Crystal record: Li2PdS2 (Cmc21)

This crystal was built from Na2PdS2 (Cmc21) by replacing Na by Li.

The geometry is from PBEsol (VASP, 520 eV cutoff) under symmetry constraints. Single-point runs followed with the hybrid HSE06 (VASP) and the hybrid DD-RSH-CAM (VASP).

Computing times, on virtual CPUs of a shared Intel Xeon server
Method | k-points | One run
PBEsol (VASP) | 8×8×3 | not given
HSE06 (VASP) | 5×5×2 | not given
DD-RSH-CAM (VASP) | 5×5×2 | not given
PBEsol+DMFT (w2dynamics) | 10×10×4 | 7.2 min on 8 CPUs
One run is the wall time to compute the 10-atom cell from scratch, at fixed geometry with those k-points, plus any analysis of its bands, orbitals and charges, which differs between methods. One run of DD-RSH-CAM (VASP) leaves out the run for its permittivity. DMFT's k-points and times are for primitive cells, which can have fewer atoms, and one run covers its bands and all the iterations of its loop.

A machine-learned potential finds that this structure, once disturbed, distorts and gains at least 23 meV per atom. The DD-RSH-CAM k-mesh misses a band edge, which was reached by a step of 0.19 eV along the PBEsol bands. The formation energy's elemental references include the S8 molecule. DD-RSH-CAM is a range-separated dielectric-dependent hybrid on PBE, with full exact exchange at short range and a share 1/ε∞ at long range. Its range is here the published mean, and isn't fitted. By the cell's electronic permittivity in PBEsol, 1/ε∞ is 10.2%.

data_Li2PdS2
_symmetry_space_group_name_H-M 'Cmc21'
_symmetry_Int_Tables_number 36
_cell_length_a 3.482
_cell_length_b 8.921
_cell_length_c 10.163
_cell_angle_alpha 90
_cell_angle_beta 90
_cell_angle_gamma 90
loop_
_atom_site_label
_atom_site_fract_x
_atom_site_fract_y
_atom_site_fract_z
Li1 0 0.0583 0.0038
Li2 0 0.6666 0.2926
S1 0 0.0522 0.7506
S2 0 0.2382 0.4907
Pd1 0 0.3539 0.1217

At 0 K, PBEsol finds no imaginary vibration at the zone centre.

Property | Method and value
Band gap (eV) | PBEsol gives 0.68, HSE06 gives 1.72, DD-RSH-CAM gives 1.87
Formation energy (eV/atom) | PBEsol gives −0.927
Volume per atom (Å³) | PBEsol gives 15.79
Bulk modulus (GPa) | PBEsol gives 47
Harmonic-mean electron mass (m_e) | PBEsol gives 0.634

In PBEsol the gap is indirect; the valence edge is mainly S p and Pd d; the conduction edge is mainly Pd d and S p. r2SCAN in the program VASP has no result, as its relaxation didn't settle in 14 steps. The machine-learned potential PET-OMat-S has no result, as it relaxes the crystal to another structure. Dynamical mean-field theory (PBEsol+DMFT in w2dynamics; U = 5.1 eV and J = 0.7 eV on Pd d; a static U of 3 eV on S p) describes the paramagnet at 600 K. Such results depend on U and J, and a gap is typically 0.6 eV off. The paramagnet is an insulator, whose states are 29% Pd d just below the gap and 32% just above. It has a gap of about 1.1 eV and no large unscreened d moment.